Monoclinic Gd5Sb2O10Br from first principles

The starting structure is that of Nd5As2O10Cl (C2/m), with Nd replaced by Gd, Cl replaced by Br, and As replaced by Sb.

VASP relaxed the atoms and the lattice in PBE+U, with PBE PAW potentials (O, Br, Sb, Gd), a 520 eV cutoff, Gaussian smearing of 0.05 eV, U = 6 eV on Gd f and 5×5×3 k-points along the computed cell's own vectors. The spins are collinear and spin–orbit coupling is left out, so no moment has an orbital part. An atom's moment is the part within a sphere round it, so the atoms' moments needn't add up to the cell's. In a test, a search of spin orders like the one below ended with antiparallel spins for three in four known antiferromagnets, and with parallel ones for seven in eight ferromagnets.

Computing times, on virtual CPUs of a shared Intel Xeon server
Method | k-points | Work | Runs | Total CPU time
PBE+U (VASP) | 5×5×3 | 1 cell of 18 atoms, relaxed | 6 | 11 h
A total includes any relaxation, mostly from another method's geometry, and further runs for band edges, spin states, other properties or references, whose cells and meshes can differ.

The PBE+U formation energy is against the pure elements, each relaxed by the same method. It includes the fitted corrections of Wang et al. (2021) that the Materials Project uses: −0.687 eV for each O and −0.534 eV for each Br. In a test on known compounds, such values lay typically 0.05 eV per atom from measured enthalpies, and over 0.18 in one case of ten. It doesn't show whether the crystal is stable against other compounds.

The crystal is monoclinic (C2/m). Its 18-atom cell in POSCAR format:
Gd5Sb2O10Br
1.0
6.2117 -2.8714 0.1497
6.2117 2.8714 0.1497
-3.802 0 8.1759
O Br Sb Gd
10 1 2 5
Direct
0.1293 0.6255 0.0894
0.1111 0.6215 0.7679
0.6262 0.6262 0.5805
0.3738 0.3738 0.4195
0.6255 0.1293 0.0894
0.3745 0.8707 0.9106
0.6215 0.1111 0.7679
0.8707 0.3745 0.9106
0.3785 0.8889 0.2321
0.8889 0.3785 0.2321
0 0 0.5
0.7895 0.7895 0.5985
0.2105 0.2105 0.4015
0.493 0.493 0.2849
0.736 0.736 0.1113
0 0 0
0.264 0.264 0.8887
0.507 0.507 0.7151

Spin moments in μB, in the same order of atoms:
PBE+U: 0.00 0.00 −0.01 −0.01 0.00 −0.01 0.00 −0.01 −0.01 −0.01 0.00 0.00 0.00 6.84 6.84 −6.84 −6.84 6.84

Property | Method and value
Net spin moment of the 18-atom cell | PBE+U gives 7.00 μB
Formation energy | PBE+U gives −3.195 eV/atom
Volume | PBE+U gives 16.38 Å³ per atom

In PBE+U the state given has antiparallel spins that don't cancel, and a gap at the computed k-points. Its spins started with sizes of 7 μB on Gd. The crystal was first relaxed from a start with parallel spins, and two other patterns of signs were then tried at that geometry. The lower lay 1 meV per atom of Gd below the first state, so it was relaxed in its turn and is the one given. The first had parallel spins, with a net moment of 35.00 μB for this cell. So small a difference leaves the true order open. The relaxation kept the symmetry of the atoms and their starting spins. Any distortions of under 0.02 Å were then averaged out.